Relaxed structures: NiAl

Hydrostatic pressure was applied to NiAl. The atoms and the lattice relaxed at each pressure.

NiAl (Pm-3m), relaxed in PBE+D2 (Quantum ESPRESSO):
{"group": "Pm-3m", "cell": {"a": 2.863}, "sites": [["Al", "1b", 0.5, 0.5, 0.5], ["Ni", "1a", 0, 0, 0]]}

NiAl (Pm-3m), at 4 GPa, relaxed in r2SCAN (VASP):
{"group": "Pm-3m", "cell": {"a": 2.841}, "sites": [["Al", "1b", 0.5, 0.5, 0.5], ["Ni", "1a", 0, 0, 0]]}

NiAl (Pm-3m), at 4 GPa, relaxed in PBE+D2 (Quantum ESPRESSO):
{"group": "Pm-3m", "cell": {"a": 2.84}, "sites": [["Al", "1b", 0.5, 0.5, 0.5], ["Ni", "1a", 0, 0, 0]]}

NiAl (Pm-3m), at 4 GPa, relaxed in SCAN (VASP):
{"group": "Pm-3m", "cell": {"a": 2.828}, "sites": [["Al", "1b", 0.5, 0.5, 0.5], ["Ni", "1a", 0, 0, 0]]}

NiAl (Pm-3m), at 8 GPa, relaxed in r2SCAN (VASP):
{"group": "Pm-3m", "cell": {"a": 2.822}, "sites": [["Al", "1b", 0.5, 0.5, 0.5], ["Ni", "1a", 0, 0, 0]]}

NiAl (Pm-3m), at 8 GPa, relaxed in PBE+D2 (Quantum ESPRESSO):
{"group": "Pm-3m", "cell": {"a": 2.819}, "sites": [["Al", "1b", 0.5, 0.5, 0.5], ["Ni", "1a", 0, 0, 0]]}

NiAl (Pm-3m), at 8 GPa, relaxed in SCAN (VASP):
{"group": "Pm-3m", "cell": {"a": 2.811}, "sites": [["Al", "1b", 0.5, 0.5, 0.5], ["Ni", "1a", 0, 0, 0]]}

NiAl (Pm-3m), at 12 GPa, relaxed in r2SCAN (VASP):
{"group": "Pm-3m", "cell": {"a": 2.805}, "sites": [["Al", "1b", 0.5, 0.5, 0.5], ["Ni", "1a", 0, 0, 0]]}

NiAl (Pm-3m), at 12 GPa, relaxed in PBE+D2 (Quantum ESPRESSO):
{"group": "Pm-3m", "cell": {"a": 2.8}, "sites": [["Al", "1b", 0.5, 0.5, 0.5], ["Ni", "1a", 0, 0, 0]]}

NiAl (Pm-3m), at 12 GPa, relaxed in SCAN (VASP):
{"group": "Pm-3m", "cell": {"a": 2.794}, "sites": [["Al", "1b", 0.5, 0.5, 0.5], ["Ni", "1a", 0, 0, 0]]}

NiAl (Pm-3m), at 12 GPa, relaxed in PBE (SIESTA):
{"group": "Pm-3m", "cell": {"a": 2.831}, "sites": [["Al", "1b", 0.5, 0.5, 0.5], ["Ni", "1a", 0, 0, 0]]}
